Relaxed structures: HfS2

One point defect at a time was put into HfS2: S vacancy (site 1 of 2); S interstitial; H interstitial. The perfect cell has 24 atoms. Its lattice was held, and the atoms relaxed.

HfS2 (P63mc), relaxed in PBE+D3(BJ) (GPAW):
{"group": "P6_3mc", "cell": {"a": 3.61, "c": 11.659}, "sites": [["Hf", "2b", "1/3", "2/3", 0.3749], ["S", "2a", 0, 0, 0.4999], ["S", "2b", "1/3", "2/3", 0.7502]]}

A neutral S vacancy (site 1 of 2) in HfS2 (P63mc), 24-atom cell, spin-polarized, relaxed in PBE+D3(BJ) (GPAW):
{"group": "P3m1", "cell": {"a": 7.22, "c": 11.659}, "sites": [["Hf", "1a", 0, 0, 0.1248], ["Hf", "1b", "1/3", "2/3", 0.6279], ["Hf", "3d", 0.3421, 0.171, 0.6227], ["Hf", "3d", 0.5, 0.0001, 0.1246], ["S", "1b", "1/3", "2/3", 0.2498], ["S", "1c", "2/3", "1/3", 0.496], ["S", "1c", "2/3", "1/3", 0.9999], ["S", "3d", 0.1655, 0.331, 0.5032], ["S", "3d", 0.1664, 0.3327, 0.9992], ["S", "3d", 0.3335, 0.1668, 0.2497], ["S", "3d", 0.5019, 0.0038, 0.7513]]}

A neutral S interstitial in HfS2 (P63mc), 24-atom cell, relaxed in PBE+D3(BJ) (GPAW):
25
Lattice="7.2204 0 0 -3.6102 6.253 0 0 0 11.6587" pbc="T T T"
S 3.501 0.072 0.168
S 5.217 3.052 0.17
S 3.512 6.213 0.246
Hf 0.065 4.039 1.305
Hf 5.324 1.004 1.689
Hf 1.736 0.882 1.756
Hf 3.637 4.176 1.763
S -0.064 2.123 3.038
S 1.66 5.113 3.039
S 3.482 2.066 3.095
S -1.734 5.082 3.071
S -1.7 2.975 5.845
S -3.525 6.13 5.844
S 0.119 6.126 5.845
S 1.899 2.998 5.873
Hf 0.101 1.948 7.317
Hf 3.717 1.949 7.307
Hf -1.701 5.077 7.261
Hf 1.91 5.08 7.317
S 1.918 0.882 8.732
S 0.08 4.048 8.745
S 3.74 4.04 8.733
S 5.516 0.91 8.78
S 1.032 2.277 11.381
S 2.075 4.07 11.385

A neutral H interstitial in HfS2 (P63mc), 24-atom cell, relaxed in PBE+D3(BJ) (GPAW):
25
Lattice="7.2204 0 0 -3.6102 6.253 0 0 0 11.6587" pbc="T T T"
S 5.415 3.051 0.111
S -0.006 6.168 0.111
S 3.617 6.168 0.111
S 1.805 3.044 0.152
Hf 1.805 0.884 1.606
Hf 5.415 0.96 1.577
Hf -0.067 4.125 1.604
Hf 3.677 4.125 1.604
S 0.013 2.011 3.008
S 3.597 2.011 3.008
S 1.805 5.113 3.008
S -1.805 5.129 3.125
S 1.805 3.042 5.928
S 5.415 3.045 5.924
S -0.002 6.167 5.924
S 3.612 6.167 5.924
Hf -0.003 1.998 7.375
Hf 3.613 1.998 7.375
Hf -1.805 5.126 7.381
Hf 1.805 5.13 7.375
S 1.805 0.956 8.844
S 5.415 0.958 8.837
S -0.001 4.085 8.845
S 3.611 4.085 8.845
H 1.805 3.039 10.441
